WMoS3O (Imm2)

This crystal was derived from WMoO4 (P-1; itself made from WO2 by substitution) by replacing 75% of the O by S in an ordered pattern, then rearranging the S and O atoms into a pattern of space group Imm2.

We optimised the atoms and lattice with plane-wave r2SCAN in VASP, keeping the symmetry. For comparison we relaxed it with PBEsol (VASP).

Computing times, on virtual CPUs of a shared server
Method | k-points | One run
r2SCAN (VASP) | 6×6×6 | not given
r2SCAN (GPAW) | 6×6×6 | 12 min on 8 CPUs
PBEsol (VASP) | 6×6×6 | not given
TPSS (VASP) | 6×6×6 | not given
One run is the wall time to compute the 12-atom cell from scratch, at fixed geometry with those k-points, plus any analysis of its bands, orbitals and charges, which differs between methods.

A machine-learned potential finds that this structure, once disturbed, distorts and gains at least 25 meV per atom. The formation energy's elemental references include the S8 molecule. The density of states is a broadened average over interpolated bands, and can be 20% or more from the value at the Fermi level itself.

Method | Formation energy (eV/atom) | Volume per atom (Å³) | Density of states within 0.4 eV of E_F (states/eV per atom)
r2SCAN | −0.776 | 16.69 | 0.51
PBEsol | −0.748 | 16.21 | 0.56

It has no band gap in r2SCAN, and the states at the Fermi level are mainly Mo d and W d.

The machine-learned potential CHGNet 0.3.0 relaxes the crystal into a higher symmetry, or very nearly so. In r2SCAN another ordering, of space group P1, lies 116 meV/atom lower.

The crystal is orthorhombic (Imm2). Its primitive cell in fractional coordinates:
a, b, c = 6.351, 6.458, 6.458 Å; α, β, γ = 72.62°, 60.55°, 60.55°
S 0.7065 0.778 0.2967
S 0.2187 0.778 0.2967
S 0.25 0.708 0.792
S 0.7935 0.2033 0.722
S 0.2813 0.2033 0.722
S 0.75 0.2703 0.2297
O 0.75 0.701 0.799
O 0.25 0.308 0.192
Mo 0.25 0.0553 0.4447
Mo 0.75 0.9812 0.5188
W 0.5367 0.5068 0.9932
W 0.9633 0.5068 0.9932